Relaxed structures from a DFT study of interstitial Ru in GaN (P63mc)

They can include metastable forms and reference structures, such as a clean host or a free molecule. Learned potentials proposed many of the starting structures, and made any amorphous part.

A periodic cell (Ga36N36Ru, charge +1, net moment 1 μB), relaxed in HSE06:
73
Lattice="9.5516 0 0 4.7758 8.2719 0 0 0 10.3689" pbc="T T T"
Ga 3.168 1.846 0.015
Ga 4.77 4.618 0.011
Ru 4.82 8.267 0.803
N 6.362 1.853 1.943
N 8.003 4.572 1.942
N 11.172 4.596 1.94
N 9.608 7.348 1.938
N 3.21 1.843 1.957
N 9.561 1.843 1.975
N 4.794 4.585 1.954
N 6.506 7.278 2.009
N 12.766 7.371 1.967
Ga 1.672 0.913 2.638
Ga 4.791 0.916 2.59
Ga 7.917 0.963 2.646
Ga 3.209 3.673 2.599
Ga 6.39 3.683 2.589
Ga 9.59 3.669 2.59
Ga 4.835 6.383 2.637
Ga 8.059 6.391 2.626
Ga 11.19 6.432 2.582
N 4.788 0.925 4.534
N 3.212 3.676 4.545
N 6.385 3.691 4.533
N 9.582 3.676 4.532
N 11.177 6.437 4.525
N 1.62 0.915 4.568
N 7.966 0.936 4.576
N 4.808 6.437 4.566
N 8.01 6.423 4.561
Ga 3.205 1.844 5.2
Ga 9.577 1.842 5.173
Ga 6.361 1.861 5.178
Ga 4.796 4.598 5.197
Ga 7.983 4.584 5.167
Ga 11.174 4.598 5.159
Ga 6.408 7.346 5.181
Ga 9.59 7.365 5.166
Ga 12.761 7.357 5.171
N 9.559 1.842 7.134
N 6.337 1.864 7.115
N 4.777 4.611 7.15
N 7.957 4.584 7.108
N 11.164 4.592 7.103
N 6.386 7.349 7.141
N 9.567 7.372 7.107
N 12.742 7.358 7.13
N 3.174 1.838 7.154
Ga 7.931 0.945 7.699
Ga 9.564 3.701 7.697
Ga 7.996 6.421 7.695
Ga 11.136 6.425 7.697
Ga 1.587 0.909 7.782
Ga 4.771 0.927 7.773
Ga 3.192 3.678 7.774
Ga 6.366 3.689 7.773
Ga 4.788 6.45 7.771
N 7.859 0.994 9.635
N 8.091 6.37 9.646
N 4.751 0.925 9.73
N 3.194 3.68 9.73
N 6.363 3.713 9.729
N 9.568 3.782 9.652
N 11.077 6.389 9.652
N 4.79 6.459 9.75
N 1.58 0.907 9.767
Ga 9.471 2.042 10.208
Ga 12.543 7.34 10.19
Ga 6.615 7.211 10.296
Ga 6.318 1.878 10.363
Ga 7.968 4.587 10.367
Ga 11.171 4.595 10.366
Ga 9.575 7.37 10.365

A periodic cell (Ga36N36Ru), relaxed in HSE06:
73
Lattice="9.5516 0 0 4.7758 8.2719 0 0 0 10.3689" pbc="T T T"
Ga 3.167 1.817 0.015
Ga 6.4 1.814 0.016
Ga 4.784 4.569 0.019
Ga 7.972 4.607 0.007
Ga 9.557 7.346 0.011
N 9.45 2.273 1.557
Ru 9.548 0.477 1.663
N 6.367 7.228 1.932
N 12.746 7.221 1.936
N 3.234 1.823 1.981
N 6.322 1.823 1.982
N 4.775 4.533 1.968
N 7.932 4.633 1.962
N 11.162 4.604 1.958
N 9.556 7.341 1.971
Ga 4.779 0.9 2.617
Ga 3.18 3.66 2.6
Ga 6.377 3.666 2.599
Ga 9.539 3.779 2.606
Ga 7.964 6.424 2.604
Ga 11.141 6.409 2.6
Ga 4.787 6.323 2.665
Ga 1.855 0.869 2.85
Ga 7.693 0.862 2.852
N 4.784 0.903 4.57
N 3.196 3.659 4.553
N 6.369 3.659 4.554
N 9.556 3.658 4.551
N 4.785 6.403 4.593
N 7.974 6.422 4.556
N 11.144 6.418 4.551
N 1.669 0.896 4.726
N 7.897 0.897 4.724
Ga 9.558 1.814 5.178
Ga 4.782 4.565 5.216
Ga 7.954 4.582 5.181
Ga 11.16 4.579 5.179
Ga 6.384 7.299 5.236
Ga 9.559 7.34 5.21
Ga 12.733 7.297 5.232
Ga 3.246 1.855 5.269
Ga 6.32 1.857 5.27
N 9.552 1.835 7.133
N 7.934 4.595 7.114
N 11.172 4.593 7.113
N 3.217 1.84 7.184
N 6.338 1.841 7.185
N 4.778 4.56 7.154
N 6.369 7.314 7.159
N 9.554 7.345 7.156
N 12.738 7.311 7.155
Ga 1.614 0.897 7.723
Ga 7.94 0.893 7.721
Ga 9.552 3.715 7.684
Ga 4.778 0.901 7.838
Ga 3.184 3.669 7.814
Ga 6.372 3.668 7.817
Ga 4.778 6.394 7.779
Ga 7.967 6.417 7.796
Ga 11.14 6.416 7.794
N 1.626 0.918 9.649
N 7.936 0.909 9.644
N 9.558 3.803 9.589
N 4.784 6.371 9.702
N 7.964 6.443 9.733
N 11.151 6.441 9.733
N 4.783 0.916 9.778
N 3.182 3.662 9.762
N 6.386 3.66 9.764
Ga 9.551 1.946 10.05
Ga 6.343 7.344 10.336
Ga 12.771 7.337 10.33
Ga 11.144 4.605 10.367

A periodic cell (Ga36N36Ru, charge -1, net moment 1 μB), relaxed in HSE06:
73
Lattice="9.5516 0 0 4.7758 8.2719 0 0 0 10.3689" pbc="T T T"
Ga 4.788 4.649 0.017
Ga 7.975 4.608 0.017
N 6.406 6.621 1.605
Ru 5.177 8.143 1.623
N 6.35 1.851 1.946
N 9.454 1.941 1.933
N 9.505 7.367 1.939
N 12.581 7.359 1.916
N 3.257 1.917 1.956
N 4.726 4.511 1.964
N 8.018 4.528 1.959
N 11.134 4.601 1.952
Ga 4.788 0.929 2.577
Ga 7.908 0.946 2.631
Ga 3.164 3.701 2.606
Ga 6.383 3.692 2.559
Ga 9.565 3.682 2.606
Ga 7.952 6.383 2.558
Ga 11.08 6.434 2.576
Ga 4.708 6.24 2.729
Ga 1.76 1.151 2.808
N 4.784 0.943 4.535
N 6.369 3.69 4.527
N 11.124 6.443 4.533
N 7.95 6.457 4.524
N 7.953 0.94 4.568
N 3.18 3.701 4.56
N 9.558 3.704 4.561
N 4.754 6.401 4.639
N 1.641 1.01 4.705
Ga 6.359 7.381 5.147
Ga 6.366 1.864 5.187
Ga 9.536 1.877 5.202
Ga 4.784 4.567 5.222
Ga 7.954 4.613 5.162
Ga 11.143 4.616 5.201
Ga 9.544 7.378 5.16
Ga 12.709 7.367 5.17
Ga 3.248 1.894 5.255
N 6.353 1.863 7.128
N 9.534 1.855 7.133
N 4.775 4.575 7.143
N 7.956 4.588 7.104
N 11.146 4.603 7.144
N 6.368 7.356 7.102
N 9.561 7.38 7.101
N 12.706 7.37 7.106
N 3.22 1.872 7.167
Ga 1.601 0.942 7.712
Ga 7.941 0.934 7.748
Ga 4.749 6.434 7.7
Ga 7.982 6.43 7.699
Ga 4.785 0.93 7.796
Ga 3.184 3.696 7.819
Ga 6.371 3.691 7.796
Ga 9.546 3.687 7.783
Ga 11.133 6.444 7.771
N 1.64 0.945 9.624
N 4.731 6.417 9.607
N 8.049 6.401 9.611
N 4.78 0.934 9.739
N 7.915 0.952 9.667
N 6.37 3.703 9.74
N 9.56 3.672 9.715
N 11.14 6.438 9.709
N 3.192 3.694 9.753
Ga 6.427 7.279 10.15
Ga 9.553 1.802 10.337
Ga 12.734 7.387 10.327
Ga 3.172 1.845 10.367
Ga 6.369 1.861 10.367
Ga 11.139 4.601 10.362
Ga 9.558 7.361 10.351

A periodic cell (Ga36N36Ru, charge +1, net moment 1 μB), relaxed in HSE06:
73
Lattice="9.5516 0 0 4.7758 8.2719 0 0 0 10.3689" pbc="T T T"
Ga 3.193 1.815 0.012
Ga 6.389 1.816 0.009
Ru 0.023 0.033 0.803
N 4.793 4.577 1.94
N 7.966 4.635 1.941
N 11.175 4.636 1.938
N 9.572 7.371 1.939
N 3.207 1.849 1.954
N 6.376 1.85 1.952
N 9.564 1.99 2.016
N 6.384 7.353 1.978
N 12.769 7.363 1.972
Ga 4.792 0.937 2.597
Ga 1.633 0.984 2.639
Ga 7.952 0.988 2.639
Ga 3.198 3.683 2.587
Ga 6.389 3.683 2.587
Ga 9.57 3.781 2.63
Ga 4.798 6.369 2.646
Ga 7.98 6.462 2.59
Ga 11.168 6.465 2.584
N 4.796 0.938 4.543
N 3.202 3.677 4.532
N 6.393 3.677 4.531
N 7.979 6.454 4.533
N 11.17 6.455 4.528
N 1.608 0.939 4.569
N 7.985 0.939 4.567
N 9.573 3.717 4.566
N 4.799 6.425 4.575
Ga 3.205 1.848 5.197
Ga 6.386 1.849 5.195
Ga 9.572 1.869 5.185
Ga 4.797 4.573 5.175
Ga 7.965 4.615 5.164
Ga 11.18 4.615 5.163
Ga 6.388 7.368 5.175
Ga 9.574 7.373 5.156
Ga 12.759 7.368 5.172
N 6.388 1.823 7.148
N 9.566 1.847 7.145
N 4.79 4.545 7.113
N 7.959 4.59 7.106
N 11.174 4.59 7.105
N 6.383 7.346 7.135
N 12.751 7.346 7.132
N 9.567 7.36 7.1
N 3.189 1.821 7.151
Ga 9.566 3.706 7.699
Ga 4.791 6.384 7.698
Ga 7.995 6.422 7.698
Ga 11.139 6.422 7.698
Ga 1.592 0.911 7.779
Ga 4.79 0.915 7.771
Ga 7.985 0.912 7.77
Ga 3.195 3.659 7.77
Ga 6.386 3.66 7.77
N 9.569 3.81 9.65
N 4.796 6.299 9.633
N 4.792 0.915 9.726
N 7.992 0.912 9.748
N 3.182 3.645 9.726
N 6.406 3.647 9.726
N 8.065 6.387 9.653
N 11.08 6.39 9.654
N 1.587 0.907 9.763
Ga 6.511 7.177 10.201
Ga 12.634 7.187 10.188
Ga 9.56 2.111 10.301
Ga 4.792 4.522 10.36
Ga 7.963 4.598 10.367
Ga 11.177 4.599 10.365
Ga 9.572 7.368 10.365

A periodic cell (Ga36N36Ru, charge -2), relaxed in HSE06:
73
Lattice="9.5516 0 0 4.7758 8.2719 0 0 0 10.3689" pbc="T T T"
Ga 3.171 1.833 0.002
Ga 6.39 1.839 0.002
Ga 4.786 4.626 0.013
Ga 7.976 4.611 0.021
Ru 0.323 0.087 1.718
N 6.352 6.714 1.723
N 9.254 2.059 1.842
N 6.356 1.836 1.946
N 3.364 1.946 1.949
N 11.128 4.569 1.949
N 12.559 7.242 1.904
N 9.503 7.365 1.945
N 4.742 4.523 1.953
N 8.002 4.584 1.962
Ga 6.393 3.691 2.545
Ga 4.833 0.917 2.586
Ga 7.888 0.902 2.632
Ga 3.183 3.72 2.598
Ga 9.544 3.684 2.603
Ga 7.934 6.409 2.568
Ga 11.056 6.395 2.573
Ga 4.698 6.299 2.657
Ga 1.911 1.107 2.772
N 4.799 0.932 4.546
N 6.378 3.685 4.522
N 11.12 6.43 4.536
N 7.961 6.452 4.54
N 7.943 0.928 4.586
N 3.191 3.701 4.556
N 9.56 3.697 4.565
N 4.761 6.407 4.603
N 1.686 1 4.694
Ga 6.362 7.375 5.137
Ga 6.375 1.863 5.192
Ga 9.556 1.851 5.159
Ga 4.795 4.581 5.198
Ga 7.958 4.61 5.166
Ga 11.147 4.604 5.195
Ga 9.547 7.367 5.176
Ga 12.716 7.351 5.159
Ga 3.27 1.896 5.258
N 9.542 1.845 7.105
N 6.357 1.858 7.13
N 4.783 4.57 7.128
N 7.953 4.595 7.111
N 11.153 4.596 7.135
N 12.711 7.348 7.098
N 6.364 7.351 7.09
N 9.554 7.369 7.118
N 3.233 1.87 7.166
Ga 1.607 0.932 7.706
Ga 7.95 0.917 7.731
Ga 4.76 6.426 7.709
Ga 7.961 6.437 7.741
Ga 4.792 0.924 7.805
Ga 3.191 3.692 7.814
Ga 6.375 3.684 7.798
Ga 9.548 3.679 7.763
Ga 11.134 6.435 7.778
N 1.645 0.949 9.607
N 7.914 0.92 9.638
N 4.737 6.389 9.607
N 4.786 0.926 9.74
N 3.19 3.685 9.745
N 6.376 3.686 9.741
N 9.555 3.689 9.684
N 7.992 6.427 9.657
N 11.133 6.432 9.707
Ga 9.54 1.812 10.328
Ga 6.35 7.321 10.281
Ga 12.763 7.366 10.348
Ga 11.135 4.594 10.36
Ga 9.546 7.353 10.355

A periodic cell (Ga36N36Ru, net moment 2 μB), relaxed in HSE06:
73
Lattice="9.5516 0 0 4.7758 8.2719 0 0 0 10.3689" pbc="T T T"
Ga 3.171 1.828 0.002
Ga 7.971 4.598 0.001
Ru 0.252 0.098 1.55
N 9.288 2.047 1.823
N 6.404 6.913 1.766
N 6.313 1.843 1.944
N 4.75 4.526 1.943
N 7.974 4.587 1.945
N 11.143 4.593 1.946
N 12.665 7.315 1.925
N 9.543 7.354 1.944
N 3.237 1.873 1.968
Ga 4.785 0.91 2.596
Ga 3.18 3.692 2.598
Ga 6.379 3.679 2.563
Ga 9.541 3.719 2.593
Ga 7.984 6.395 2.581
Ga 11.119 6.423 2.585
Ga 7.85 0.987 2.67
Ga 4.778 6.278 2.677
Ga 1.783 1.086 2.846
N 4.789 0.929 4.548
N 6.377 3.681 4.524
N 9.567 3.689 4.547
N 7.972 6.448 4.537
N 11.146 6.437 4.533
N 7.954 0.937 4.585
N 3.196 3.687 4.55
N 4.786 6.416 4.588
N 1.655 0.971 4.709
Ga 6.362 1.86 5.202
Ga 9.547 1.864 5.205
Ga 4.793 4.577 5.203
Ga 7.962 4.602 5.162
Ga 11.158 4.605 5.182
Ga 6.383 7.35 5.188
Ga 9.563 7.365 5.175
Ga 12.733 7.354 5.167
Ga 3.257 1.883 5.265
N 6.354 1.848 7.136
N 9.546 1.844 7.141
N 4.779 4.571 7.133
N 7.953 4.588 7.101
N 11.158 4.596 7.122
N 6.371 7.344 7.129
N 12.726 7.348 7.106
N 9.561 7.364 7.116
N 3.212 1.852 7.179
Ga 1.602 0.922 7.743
Ga 7.943 0.914 7.735
Ga 9.553 3.698 7.737
Ga 4.761 6.417 7.721
Ga 7.982 6.421 7.724
Ga 4.785 0.915 7.801
Ga 3.186 3.684 7.803
Ga 6.374 3.678 7.786
Ga 11.139 6.431 7.755
N 4.746 6.391 9.644
N 8.019 6.403 9.649
N 1.616 0.923 9.683
N 4.774 0.919 9.744
N 7.921 0.917 9.663
N 3.182 3.67 9.745
N 6.376 3.679 9.734
N 9.559 3.724 9.665
N 11.131 6.425 9.7
Ga 9.514 1.903 10.238
Ga 6.41 7.258 10.208
Ga 12.712 7.337 10.298
Ga 6.369 1.837 10.365
Ga 4.776 4.595 10.364
Ga 11.145 4.598 10.359
Ga 9.555 7.351 10.356

A periodic cell (Ga36N36Ru, charge +4, net moment 2 μB), relaxed in DD-RSH-CAM:
73
Lattice="9.5516 0 0 4.7758 8.2719 0 0 0 10.3689" pbc="T T T"
Ga 3.193 1.853 0.04
Ga 6.343 1.853 0.039
Ga 4.768 4.575 0.019
Ru 9.539 0.317 0.887
N 7.943 4.598 1.944
N 11.138 4.594 1.942
N 6.274 7.431 1.904
N 9.54 7.371 1.936
N 12.807 7.429 1.897
N 3.186 1.854 1.978
N 6.344 1.856 1.978
N 4.765 4.595 1.956
N 9.548 1.742 2.067
Ga 4.766 0.932 2.616
Ga 3.187 3.687 2.614
Ga 6.343 3.688 2.615
Ga 9.539 3.733 2.606
Ga 7.981 6.43 2.585
Ga 11.095 6.428 2.587
Ga 4.766 6.359 2.667
Ga 1.747 0.939 2.778
Ga 7.782 0.938 2.777
N 3.19 3.678 4.55
N 9.544 3.669 4.546
N 7.942 6.454 4.51
N 11.147 6.454 4.509
N 4.77 0.933 4.554
N 6.347 3.678 4.551
N 4.769 6.433 4.576
N 1.591 0.926 4.663
N 7.947 0.926 4.661
Ga 7.926 4.607 5.136
Ga 11.162 4.606 5.136
Ga 3.213 1.867 5.229
Ga 6.324 1.867 5.229
Ga 9.544 1.861 5.228
Ga 4.768 4.59 5.215
Ga 6.361 7.327 5.207
Ga 12.727 7.327 5.207
Ga 9.544 7.371 5.161
N 7.91 4.61 7.074
N 11.168 4.608 7.073
N 9.54 7.361 7.108
N 3.186 1.841 7.177
N 6.342 1.842 7.178
N 4.763 4.593 7.171
N 6.359 7.321 7.16
N 12.722 7.321 7.16
N 9.54 1.854 7.304
Ga 9.538 3.842 7.629
Ga 1.652 0.861 7.689
Ga 7.878 0.863 7.688
Ga 7.978 6.418 7.715
Ga 11.103 6.417 7.714
Ga 4.765 0.909 7.798
Ga 3.174 3.683 7.785
Ga 6.354 3.684 7.786
Ga 4.765 6.42 7.773
Ga 9.544 1.995 9.48
N 9.542 3.803 9.613
N 3.171 3.673 9.742
N 6.367 3.674 9.742
N 8.037 6.37 9.673
N 11.052 6.371 9.672
N 1.551 0.88 9.812
N 4.769 0.917 9.753
N 7.988 0.877 9.813
N 4.768 6.492 9.786
Ga 6.524 7.205 10.246
Ga 12.565 7.202 10.243
Ga 7.953 4.564 10.367
Ga 11.134 4.563 10.364
Ga 9.544 7.36 10.36

A periodic cell (Ga36N36Ru, charge +3, net moment 1 μB), relaxed in DD-RSH-CAM:
73
Lattice="9.5516 0 0 4.7758 8.2719 0 0 0 10.3689" pbc="T T T"
Ga 3.232 1.861 0.02
Ga 6.376 1.85 0.022
Ga 4.795 4.588 0.021
Ru 0.045 0.022 0.787
N 9.55 1.769 1.909
N 7.964 4.593 1.932
N 11.161 4.592 1.931
N 6.312 7.379 1.906
N 9.562 7.361 1.931
N 12.792 7.381 1.927
N 3.209 1.847 1.958
N 6.365 1.847 1.958
N 4.787 4.58 1.957
Ga 4.789 0.929 2.606
Ga 3.203 3.675 2.607
Ga 6.371 3.673 2.608
Ga 9.564 3.697 2.578
Ga 7.989 6.426 2.578
Ga 11.133 6.422 2.591
Ga 1.692 0.972 2.683
Ga 7.88 0.962 2.69
Ga 4.777 6.336 2.689
N 4.793 0.936 4.545
N 3.211 3.677 4.545
N 6.373 3.675 4.547
N 9.568 3.664 4.509
N 7.961 6.447 4.509
N 11.169 6.444 4.517
N 1.61 0.925 4.584
N 7.97 0.926 4.593
N 4.79 6.433 4.593
Ga 7.963 4.594 5.134
Ga 11.17 4.594 5.14
Ga 9.567 7.371 5.14
Ga 9.564 1.847 5.198
Ga 3.215 1.852 5.208
Ga 6.371 1.851 5.215
Ga 4.792 4.585 5.215
Ga 6.385 7.353 5.197
Ga 12.745 7.354 5.199
N 7.96 4.59 7.077
N 11.17 4.592 7.083
N 9.567 7.368 7.083
N 3.199 1.84 7.163
N 6.388 1.837 7.172
N 9.566 1.847 7.166
N 4.79 4.604 7.172
N 6.388 7.352 7.166
N 12.743 7.351 7.162
Ga 1.611 0.924 7.74
Ga 9.565 3.725 7.667
Ga 8.014 6.412 7.667
Ga 11.127 6.418 7.68
Ga 4.792 0.917 7.768
Ga 7.977 0.914 7.753
Ga 3.195 3.683 7.769
Ga 6.385 3.681 7.769
Ga 4.786 6.442 7.752
N 9.567 3.823 9.632
N 8.097 6.366 9.632
N 11.054 6.376 9.639
N 4.802 0.921 9.73
N 3.203 3.69 9.73
N 6.389 3.683 9.732
N 1.595 0.915 9.783
N 8.034 0.887 9.796
N 4.79 6.506 9.796
Ga 9.586 2.098 10.141
Ga 6.614 7.245 10.141
Ga 12.523 7.224 10.247
Ga 7.961 4.591 10.361
Ga 11.175 4.595 10.357
Ga 9.571 7.372 10.356

A periodic cell (Ga36N36Ru, charge +2), relaxed in DD-RSH-CAM:
73
Lattice="9.5516 0 0 4.7758 8.2719 0 0 0 10.3689" pbc="T T T"
Ga 3.211 1.849 0.018
Ga 6.375 1.848 0.016
Ga 4.792 4.589 0.016
Ru 0.016 0.003 0.735
N 9.57 1.818 1.939
N 7.971 4.596 1.936
N 11.162 4.596 1.934
N 6.365 7.371 1.938
N 9.566 7.36 1.934
N 12.771 7.369 1.931
N 3.21 1.848 1.958
N 6.373 1.847 1.957
N 4.791 4.586 1.957
Ga 4.792 0.929 2.601
Ga 3.205 3.677 2.601
Ga 6.377 3.676 2.601
Ga 9.567 3.692 2.585
Ga 7.986 6.431 2.586
Ga 11.147 6.431 2.584
Ga 1.669 0.959 2.661
Ga 7.915 0.958 2.659
Ga 4.792 6.368 2.657
N 4.795 0.936 4.544
N 3.212 3.678 4.544
N 6.378 3.678 4.544
N 9.57 3.673 4.522
N 7.97 6.445 4.522
N 11.171 6.445 4.521
N 1.615 0.928 4.58
N 7.975 0.928 4.578
N 4.795 6.436 4.577
Ga 7.969 4.596 5.144
Ga 11.171 4.596 5.143
Ga 9.57 7.37 5.143
Ga 3.211 1.85 5.204
Ga 6.378 1.849 5.204
Ga 9.57 1.846 5.191
Ga 4.794 4.592 5.203
Ga 6.387 7.358 5.191
Ga 12.752 7.358 5.191
N 7.961 4.59 7.088
N 11.167 4.589 7.088
N 9.563 7.367 7.088
N 3.194 1.837 7.161
N 6.384 1.837 7.16
N 9.565 1.844 7.156
N 4.788 4.6 7.16
N 6.385 7.352 7.155
N 12.743 7.351 7.155
Ga 9.564 3.712 7.68
Ga 8.002 6.418 7.681
Ga 11.127 6.418 7.68
Ga 1.603 0.919 7.764
Ga 4.789 0.919 7.768
Ga 7.975 0.919 7.763
Ga 3.195 3.679 7.768
Ga 6.382 3.679 7.769
Ga 4.789 6.438 7.761
N 9.566 3.813 9.639
N 8.088 6.371 9.639
N 11.049 6.374 9.638
N 4.793 0.922 9.729
N 3.199 3.682 9.729
N 6.386 3.682 9.73
N 1.587 0.91 9.773
N 7.998 0.908 9.769
N 4.79 6.464 9.767
Ga 9.569 2.103 10.225
Ga 6.608 7.229 10.227
Ga 12.53 7.229 10.221
Ga 7.961 4.592 10.362
Ga 11.173 4.593 10.36
Ga 9.568 7.372 10.359

A periodic cell (Ga36N36Ru, charge +1, net moment 1 μB), relaxed in DD-RSH-CAM:
73
Lattice="9.5516 0 0 4.7758 8.2719 0 0 0 10.3689" pbc="T T T"
Ga 3.168 1.845 0.014
Ga 4.771 4.619 0.01
Ru 4.816 8.269 0.8
N 6.363 1.853 1.944
N 8.003 4.573 1.942
N 11.17 4.596 1.941
N 9.606 7.347 1.939
N 3.21 1.843 1.957
N 9.561 1.842 1.972
N 4.794 4.585 1.954
N 6.5 7.28 2.006
N 12.766 7.372 1.963
Ga 1.671 0.914 2.637
Ga 4.791 0.916 2.589
Ga 7.919 0.962 2.646
Ga 3.208 3.674 2.598
Ga 6.389 3.683 2.588
Ga 9.589 3.667 2.589
Ga 4.832 6.383 2.636
Ga 8.054 6.394 2.624
Ga 11.191 6.434 2.581
N 4.788 0.925 4.535
N 3.212 3.677 4.545
N 6.385 3.691 4.533
N 9.582 3.677 4.532
N 11.176 6.438 4.526
N 1.621 0.916 4.567
N 7.966 0.936 4.577
N 4.807 6.436 4.566
N 8.009 6.424 4.561
Ga 3.205 1.844 5.199
Ga 9.577 1.842 5.173
Ga 6.362 1.86 5.179
Ga 4.796 4.598 5.197
Ga 7.983 4.585 5.167
Ga 11.173 4.598 5.159
Ga 6.407 7.347 5.18
Ga 9.589 7.365 5.166
Ga 12.761 7.357 5.171
N 9.559 1.842 7.135
N 6.339 1.862 7.117
N 7.957 4.584 7.109
N 11.164 4.592 7.103
N 6.386 7.349 7.141
N 9.567 7.372 7.108
N 12.742 7.357 7.132
N 3.175 1.838 7.154
N 4.778 4.609 7.15
Ga 7.933 0.944 7.702
Ga 9.564 3.701 7.698
Ga 7.996 6.421 7.696
Ga 11.136 6.424 7.697
Ga 1.588 0.909 7.78
Ga 4.771 0.927 7.773
Ga 3.193 3.678 7.773
Ga 6.366 3.688 7.773
Ga 4.788 6.449 7.77
N 7.866 0.99 9.64
N 8.087 6.372 9.647
N 4.753 0.924 9.731
N 3.194 3.68 9.731
N 6.365 3.712 9.731
N 9.568 3.781 9.653
N 11.078 6.389 9.653
N 4.79 6.46 9.749
N 1.579 0.906 9.766
Ga 9.476 2.04 10.208
Ga 12.547 7.337 10.191
Ga 6.609 7.215 10.296
Ga 6.322 1.876 10.363
Ga 7.969 4.589 10.366
Ga 11.171 4.595 10.365
Ga 9.574 7.368 10.364

A periodic cell (Ga36N36Ru), relaxed in DD-RSH-CAM:
73
Lattice="9.5516 0 0 4.7758 8.2719 0 0 0 10.3689" pbc="T T T"
Ga 3.167 1.817 0.013
Ga 6.4 1.815 0.015
Ga 4.784 4.571 0.019
Ga 7.973 4.605 0.006
Ga 9.557 7.346 0.009
N 9.446 2.265 1.56
Ru 9.548 0.475 1.664
N 6.367 7.232 1.936
N 12.746 7.227 1.94
N 3.234 1.822 1.981
N 6.321 1.823 1.983
N 4.775 4.535 1.969
N 7.933 4.63 1.963
N 11.161 4.602 1.958
N 9.556 7.339 1.971
Ga 4.779 0.899 2.615
Ga 3.181 3.66 2.6
Ga 6.375 3.665 2.598
Ga 9.539 3.776 2.605
Ga 7.963 6.421 2.602
Ga 11.143 6.407 2.598
Ga 4.786 6.324 2.665
Ga 1.856 0.866 2.85
Ga 7.694 0.863 2.849
N 4.784 0.903 4.569
N 3.197 3.66 4.554
N 6.369 3.659 4.554
N 9.556 3.658 4.551
N 4.785 6.403 4.594
N 7.973 6.422 4.555
N 11.145 6.418 4.551
N 1.669 0.896 4.726
N 7.898 0.898 4.723
Ga 9.558 1.814 5.18
Ga 4.782 4.566 5.216
Ga 7.954 4.582 5.18
Ga 11.16 4.58 5.178
Ga 6.385 7.299 5.237
Ga 9.559 7.34 5.208
Ga 12.733 7.297 5.232
Ga 3.245 1.855 5.268
Ga 6.321 1.857 5.269
N 9.552 1.835 7.135
N 7.934 4.595 7.114
N 11.171 4.593 7.113
N 3.217 1.841 7.183
N 6.337 1.841 7.184
N 4.778 4.562 7.156
N 6.369 7.314 7.16
N 9.554 7.344 7.156
N 12.737 7.311 7.156
Ga 1.616 0.897 7.722
Ga 7.939 0.894 7.719
Ga 9.553 3.714 7.685
Ga 4.778 0.902 7.837
Ga 3.185 3.669 7.813
Ga 6.372 3.669 7.816
Ga 4.778 6.396 7.781
Ga 7.967 6.417 7.796
Ga 11.14 6.416 7.793
N 1.627 0.918 9.647
N 7.935 0.909 9.642
N 9.559 3.799 9.591
N 4.784 6.376 9.706
N 7.964 6.442 9.734
N 11.151 6.44 9.734
N 4.783 0.916 9.778
N 3.183 3.663 9.763
N 6.385 3.661 9.764
Ga 9.551 1.942 10.052
Ga 6.346 7.346 10.336
Ga 12.768 7.339 10.331
Ga 11.144 4.603 10.366

A periodic cell (Ga36N36Ru, charge -1, net moment 1 μB), relaxed in DD-RSH-CAM:
73
Lattice="9.5516 0 0 4.7758 8.2719 0 0 0 10.3689" pbc="T T T"
Ga 4.788 4.648 0.016
Ga 7.973 4.608 0.016
N 6.401 6.615 1.597
Ru 5.19 8.146 1.619
N 6.349 1.849 1.948
N 9.453 1.939 1.935
N 9.505 7.367 1.939
N 12.591 7.358 1.921
N 3.252 1.915 1.959
N 4.725 4.511 1.965
N 8.015 4.529 1.959
N 11.133 4.601 1.954
Ga 4.786 0.929 2.577
Ga 7.909 0.946 2.629
Ga 3.164 3.702 2.605
Ga 6.381 3.691 2.558
Ga 9.561 3.683 2.604
Ga 7.949 6.385 2.552
Ga 11.082 6.436 2.574
Ga 4.715 6.245 2.721
Ga 1.752 1.163 2.817
N 4.783 0.944 4.536
N 6.369 3.69 4.528
N 11.124 6.443 4.533
N 7.949 6.458 4.523
N 7.953 0.94 4.569
N 3.18 3.702 4.561
N 9.558 3.704 4.56
N 4.755 6.402 4.635
N 1.64 1.012 4.712
Ga 6.358 7.382 5.148
Ga 6.366 1.863 5.187
Ga 9.534 1.878 5.206
Ga 4.783 4.569 5.22
Ga 7.953 4.613 5.16
Ga 11.142 4.616 5.2
Ga 9.544 7.377 5.158
Ga 12.709 7.367 5.17
Ga 3.247 1.895 5.257
N 6.354 1.861 7.13
N 9.534 1.855 7.137
N 4.775 4.575 7.142
N 7.956 4.588 7.104
N 11.145 4.603 7.144
N 6.368 7.355 7.104
N 9.561 7.379 7.101
N 12.706 7.37 7.106
N 3.22 1.871 7.169
Ga 1.602 0.942 7.712
Ga 4.749 6.434 7.698
Ga 7.983 6.43 7.697
Ga 4.785 0.93 7.796
Ga 7.942 0.933 7.75
Ga 3.185 3.696 7.819
Ga 6.371 3.69 7.794
Ga 9.546 3.688 7.783
Ga 11.133 6.444 7.771
N 1.641 0.941 9.626
N 4.73 6.417 9.606
N 8.05 6.4 9.609
N 4.781 0.934 9.741
N 7.92 0.949 9.672
N 6.37 3.702 9.741
N 9.56 3.672 9.716
N 11.141 6.439 9.71
N 3.193 3.693 9.755
Ga 6.426 7.273 10.145
Ga 9.556 1.803 10.338
Ga 9.558 7.36 10.35
Ga 12.735 7.384 10.329
Ga 3.172 1.844 10.367
Ga 6.371 1.859 10.367
Ga 11.139 4.601 10.361
